Relaxed structures: BaCaMgTe3

One point defect at a time was put into BaCaMgTe3: Ca-on-Mg antisite; Te vacancy (6-fold site). The perfect cell has 36 atoms. Its lattice was held, and the atoms relaxed.

BaCaMgTe3 (Cmcm), relaxed in HSE06:
{"group": "Cmcm", "cell": {"a": 4.613, "b": 15.308, "c": 11.856}, "sites": [["Ba", "4c", 0, 0.2438, 0.25], ["Ca", "4a", 0, 0, 0], ["Mg", "4c", 0, 0.4733, 0.75], ["Te", "4c", 0, 0.0797, 0.75], ["Te", "8f", 0, 0.3634, 0.5662]]}

BaCaMgTe3 (Cmcm), relaxed in PBEsol:
{"group": "Cmcm", "cell": {"a": 4.577, "b": 15.013, "c": 11.561}, "sites": [["Ba", "4c", 0, 0.2449, 0.25], ["Ca", "4a", 0, 0, 0], ["Mg", "4c", 0, 0.4721, 0.75], ["Te", "4c", 0, 0.0809, 0.75], ["Te", "8f", 0, 0.3601, 0.5615]]}

BaCaMgTe3 (Cmcm), relaxed in r2SCAN+D3(BJ):
{"group": "Cmcm", "cell": {"a": 4.599, "b": 15.184, "c": 11.696}, "sites": [["Ba", "4c", 0, 0.2464, 0.25], ["Ca", "4a", 0, 0, 0], ["Mg", "4c", 0, 0.4711, 0.75], ["Te", "4c", 0, 0.0781, 0.75], ["Te", "8f", 0, 0.3615, 0.5633]]}

A neutral Ca-on-Mg antisite in BaCaMgTe3 (Cmcm), 36-atom cell, relaxed in HSE06:
{"group": "Amm2", "cell": {"a": 11.856, "b": 13.839, "c": 15.308}, "sites": [["Ba", "2a", 0, 0, 0.5757], ["Ba", "2b", 0.5, 0, 0.0874], ["Ba", "4d", 0, 0.164, 0.0757], ["Ba", "4e", 0.5, 0.1667, 0.5908], ["Ca", "2a", 0, 0, 0.8533], ["Ca", "4c", 0.2504, 0, 0.3331], ["Ca", "8f", 0.2522, 0.1703, 0.8338], ["Mg", "2b", 0.5, 0, 0.8089], ["Mg", "4d", 0, 0.1637, 0.3607], ["Mg", "4e", 0.5, 0.1651, 0.3066], ["Te", "2a", 0, 0, 0.2533], ["Te", "2b", 0.5, 0, 0.4144], ["Te", "4c", 0.1946, 0, 0.9742], ["Te", "4c", 0.315, 0, 0.6993], ["Te", "4d", 0, 0.1783, 0.7476], ["Te", "4e", 0.5, 0.1685, 0.9134], ["Te", "8f", 0.1837, 0.1658, 0.4706], ["Te", "8f", 0.3169, 0.1661, 0.1967]]}

A neutral Ca-on-Mg antisite in BaCaMgTe3 (Cmcm), 36-atom cell, relaxed in PBEsol:
{"group": "Amm2", "cell": {"a": 11.561, "b": 13.73, "c": 15.013}, "sites": [["Ba", "2a", 0, 0, 0.5776], ["Ba", "2b", 0.5, 0, 0.0866], ["Ba", "4d", 0, 0.1638, 0.0762], ["Ba", "4e", 0.5, 0.1665, 0.5898], ["Ca", "2a", 0, 0, 0.8543], ["Ca", "4c", 0.2503, 0, 0.3332], ["Ca", "8f", 0.2519, 0.1706, 0.8335], ["Mg", "2b", 0.5, 0, 0.8081], ["Mg", "4d", 0, 0.1636, 0.3623], ["Mg", "4e", 0.5, 0.1651, 0.3054], ["Te", "2a", 0, 0, 0.2521], ["Te", "2b", 0.5, 0, 0.4155], ["Te", "4c", 0.1987, 0, 0.9763], ["Te", "4c", 0.3103, 0, 0.6962], ["Te", "4d", 0, 0.178, 0.7471], ["Te", "4e", 0.5, 0.1686, 0.9146], ["Te", "8f", 0.1884, 0.1658, 0.4742], ["Te", "8f", 0.3123, 0.166, 0.1933]]}

A neutral Ca-on-Mg antisite in BaCaMgTe3 (Cmcm), 36-atom cell, relaxed in r2SCAN:
{"group": "Amm2", "cell": {"a": 11.844, "b": 13.872, "c": 15.329}, "sites": [["Ba", "2a", 0, 0, 0.5775], ["Ba", "2b", 0.5, 0, 0.086], ["Ba", "4d", 0, 0.164, 0.0771], ["Ba", "4e", 0.5, 0.1667, 0.5892], ["Ca", "2a", 0, 0, 0.8544], ["Ca", "4c", 0.2504, 0, 0.3331], ["Ca", "8f", 0.252, 0.1703, 0.8337], ["Mg", "2b", 0.5, 0, 0.8077], ["Mg", "4d", 0, 0.1637, 0.3619], ["Mg", "4e", 0.5, 0.1652, 0.3056], ["Te", "2a", 0, 0, 0.2547], ["Te", "2b", 0.5, 0, 0.4131], ["Te", "4c", 0.1952, 0, 0.9743], ["Te", "4c", 0.3141, 0, 0.6989], ["Te", "4d", 0, 0.1782, 0.7491], ["Te", "4e", 0.5, 0.1684, 0.912], ["Te", "8f", 0.1846, 0.1659, 0.471], ["Te", "8f", 0.3161, 0.1661, 0.1964]]}

A neutral Ca-on-Mg antisite in BaCaMgTe3 (Cmcm), 36-atom cell, relaxed in r2SCAN+D3(BJ):
{"group": "Amm2", "cell": {"a": 11.696, "b": 13.796, "c": 15.184}, "sites": [["Ba", "2a", 0, 0, 0.579], ["Ba", "2b", 0.5, 0, 0.0854], ["Ba", "4d", 0, 0.1638, 0.0776], ["Ba", "4e", 0.5, 0.1666, 0.5883], ["Ca", "2a", 0, 0, 0.8551], ["Ca", "4c", 0.2504, 0, 0.3331], ["Ca", "8f", 0.2518, 0.1704, 0.8336], ["Mg", "2b", 0.5, 0, 0.8069], ["Mg", "4d", 0, 0.1635, 0.363], ["Mg", "4e", 0.5, 0.1652, 0.3046], ["Te", "2a", 0, 0, 0.2548], ["Te", "2b", 0.5, 0, 0.4128], ["Te", "4c", 0.1972, 0, 0.9754], ["Te", "4c", 0.3119, 0, 0.6975], ["Te", "4d", 0, 0.1785, 0.7494], ["Te", "4e", 0.5, 0.1684, 0.9117], ["Te", "8f", 0.1867, 0.1658, 0.4726], ["Te", "8f", 0.3141, 0.1661, 0.1949]]}

A neutral Te vacancy (6-fold site) in BaCaMgTe3 (Cmcm), 36-atom cell, relaxed in HSE06:
{"group": "Amm2", "cell": {"a": 11.856, "b": 13.839, "c": 15.308}, "sites": [["Ba", "2a", 0, 0, 0.5814], ["Ba", "2b", 0.5, 0, 0.0885], ["Ba", "4d", 0, 0.1716, 0.0722], ["Ba", "4e", 0.5, 0.1664, 0.5907], ["Ca", "4c", 0.2529, 0, 0.3364], ["Ca", "8f", 0.2477, 0.1688, 0.8344], ["Mg", "2a", 0, 0, 0.857], ["Mg", "2b", 0.5, 0, 0.808], ["Mg", "4d", 0, 0.1362, 0.3526], ["Mg", "4e", 0.5, 0.1659, 0.3068], ["Te", "2b", 0.5, 0, 0.4146], ["Te", "4c", 0.1819, 0, 0.9704], ["Te", "4c", 0.3157, 0, 0.6987], ["Te", "4d", 0, 0.1741, 0.7563], ["Te", "4e", 0.5, 0.1679, 0.9132], ["Te", "8f", 0.1821, 0.1643, 0.4691], ["Te", "8f", 0.3147, 0.1643, 0.1974]]}

A neutral Te vacancy (6-fold site) in BaCaMgTe3 (Cmcm), 36-atom cell, relaxed in PBEsol:
{"group": "Amm2", "cell": {"a": 11.561, "b": 13.73, "c": 15.013}, "sites": [["Ba", "2a", 0, 0, 0.582], ["Ba", "2b", 0.5, 0, 0.0871], ["Ba", "4d", 0, 0.1704, 0.0745], ["Ba", "4e", 0.5, 0.1663, 0.5895], ["Ca", "4c", 0.252, 0, 0.3362], ["Ca", "8f", 0.248, 0.1687, 0.8347], ["Mg", "2a", 0, 0, 0.8581], ["Mg", "2b", 0.5, 0, 0.8068], ["Mg", "4d", 0, 0.1368, 0.3526], ["Mg", "4e", 0.5, 0.1657, 0.3054], ["Te", "2b", 0.5, 0, 0.4154], ["Te", "4c", 0.1867, 0, 0.9736], ["Te", "4c", 0.311, 0, 0.6954], ["Te", "4d", 0, 0.174, 0.7555], ["Te", "4e", 0.5, 0.168, 0.9143], ["Te", "8f", 0.1863, 0.1648, 0.4722], ["Te", "8f", 0.3097, 0.1641, 0.1941]]}

A neutral Te vacancy (6-fold site) in BaCaMgTe3 (Cmcm), 36-atom cell, relaxed in r2SCAN:
{"group": "Amm2", "cell": {"a": 11.844, "b": 13.872, "c": 15.329}, "sites": [["Ba", "2a", 0, 0, 0.5825], ["Ba", "2b", 0.5, 0, 0.0869], ["Ba", "4d", 0, 0.1711, 0.0746], ["Ba", "4e", 0.5, 0.1664, 0.5891], ["Ca", "4c", 0.2521, 0, 0.3364], ["Ca", "8f", 0.2478, 0.1686, 0.8344], ["Mg", "2a", 0, 0, 0.8586], ["Mg", "2b", 0.5, 0, 0.8067], ["Mg", "4d", 0, 0.1378, 0.354], ["Mg", "4e", 0.5, 0.1658, 0.3056], ["Te", "2b", 0.5, 0, 0.413], ["Te", "4c", 0.183, 0, 0.9708], ["Te", "4c", 0.3148, 0, 0.6982], ["Te", "4d", 0, 0.1735, 0.7575], ["Te", "4e", 0.5, 0.1678, 0.9118], ["Te", "8f", 0.183, 0.1646, 0.4695], ["Te", "8f", 0.3138, 0.1643, 0.197]]}

A neutral Te vacancy (6-fold site) in BaCaMgTe3 (Cmcm), 36-atom cell, relaxed in r2SCAN+D3(BJ):
{"group": "Amm2", "cell": {"a": 11.696, "b": 13.796, "c": 15.184}, "sites": [["Ba", "2a", 0, 0, 0.5835], ["Ba", "2b", 0.5, 0, 0.0858], ["Ba", "4d", 0, 0.1701, 0.0769], ["Ba", "4e", 0.5, 0.1662, 0.5878], ["Ca", "4c", 0.2508, 0, 0.3357], ["Ca", "8f", 0.248, 0.1686, 0.8347], ["Mg", "2a", 0, 0, 0.8598], ["Mg", "2b", 0.5, 0, 0.8057], ["Mg", "4d", 0, 0.1384, 0.3547], ["Mg", "4e", 0.5, 0.1657, 0.3043], ["Te", "2b", 0.5, 0, 0.4122], ["Te", "4c", 0.1851, 0, 0.9725], ["Te", "4c", 0.3128, 0, 0.6967], ["Te", "4d", 0, 0.1734, 0.758], ["Te", "4e", 0.5, 0.1679, 0.9114], ["Te", "8f", 0.1848, 0.1648, 0.4711], ["Te", "8f", 0.3115, 0.1644, 0.1953]]}
